Computed properties of GdGaAl2O6 (Cm)

GdGaAl2O6 was modelled from InGaAl2O6 (Cm; itself made from Ga2O3 by substitution) by replacing In by Gd.

PBEsol: plane-wave DFT, gave the structure
SevenNet-0+D3(BJ): machine-learned potential, relaxed for itself
r2SCAN: meta-GGA DFT, at the PBEsol geometry

Computing times, on virtual CPUs of a shared Intel Xeon (Granite Rapids) server
Method | k-points | One run
PBEsol | 9×5×9 | 2.5 min on 4 CPUs
r2SCAN | 9×5×9 | 6.2 min on 2 CPUs
SevenNet-0+D3(BJ) | n/a | under 1 s on 1 CPU
One run is the wall time to compute the 10-atom cell from scratch, at fixed geometry with those k-points, plus any analysis of its bands, orbitals and charges, which differs between methods.

PBEsol: Without U the 4f levels lie too near the Fermi level. r2SCAN: Without U the 4f levels lie too near the Fermi level. Bulk GdGaAl2O6 was computed with parallel spins. At its relaxed geometry under PBEsol, the lower of two antiparallel starts ends within 15 meV per magnetic atom, so the true order is left open.

The crystal is monoclinic (Cm). Its primitive cell in extended XYZ format, in Å:
10
Lattice="0 3.0013 0 -5.7004 0 -0.3578 1.7089 -1.5006 6.6969" pbc="T T T"
O -3.851 1.501 -0.045
O -1.057 1.501 0.235
O -1.58 1.501 3.894
O -2.638 0 1.957
O 0.016 0 2.179
O -4.091 1.501 4.16
Al -1.145 1.501 2.053
Al -4.17 0 0.941
Ga -2.954 0 3.886
Gd -0.196 1.501 5.738

At 0 K, SevenNet-0+D3(BJ) finds almost no stiffness against one strain.

Property | PBEsol | SevenNet-0+D3(BJ) | r2SCAN
Band gap (eV) | 2.67 | n/a | 3.59
Formation energy (eV/atom) | −2.688 | −2.738 | n/a
Spin moment per atom (μB) | 0.70 | n/a | 0.70
Volume per atom (Å³) | 11.27 | 11.35 | n/a
Harmonic-mean electron mass (m_e) | 0.820 | n/a | 0.507

In PBEsol the valence edge is mainly O p.